Computed properties of CoAuIn3 (P3m1)

This crystal was derived from CoAuAl3 (P3m1; itself made from Al3Ni2 by substitution) by replacing Al by In.

Method
We optimised the atoms and lattice with plane-wave LDA in VASP, keeping the symmetry. For comparison we relaxed it with the machine-learned potential MACE-MPA-0.

Computing times, on virtual CPUs of a shared server
Method | k-points | One run
LDA (VASP) | 10×10×7 | 2.7 min on 1 CPU
MACE-MPA-0 | n/a | under 1 s on 1 CPU
One run is the wall time to compute the 5-atom cell from scratch, at fixed geometry with those k-points, plus any analysis of its bands, orbitals and charges, which differs between methods.

The density of states is a broadened average over interpolated bands, and can be 20% or more from the value at the Fermi level itself. The properties listed below are for a state with no moment on Co.

Structure
The crystal is trigonal, P3m1 (No. 156), with a = 4.448 Å, c = 5.452 Å. Its sites are In 1a (0, 0, 0.054), 1b (1/3, 2/3, 0.341), 1c (2/3, 1/3, 0.629); Co 1c (2/3, 1/3, 0.137); Au 1b (1/3, 2/3, 0.839).

Stability
At 0 K, MACE-MPA-0 finds no imaginary vibration in a supercell of 40 atoms.

Properties
Property | LDA | MACE-MPA-0
Formation energy (eV/atom) | −0.114 | −0.046
Volume per atom (Å³) | 18.68 | 20.10
Bulk modulus (GPa) | n/a | 86
Density of states at E_F (states/eV per atom) | 0.32 | n/a

It has no band gap in LDA, and the states at the Fermi level are mainly Co d.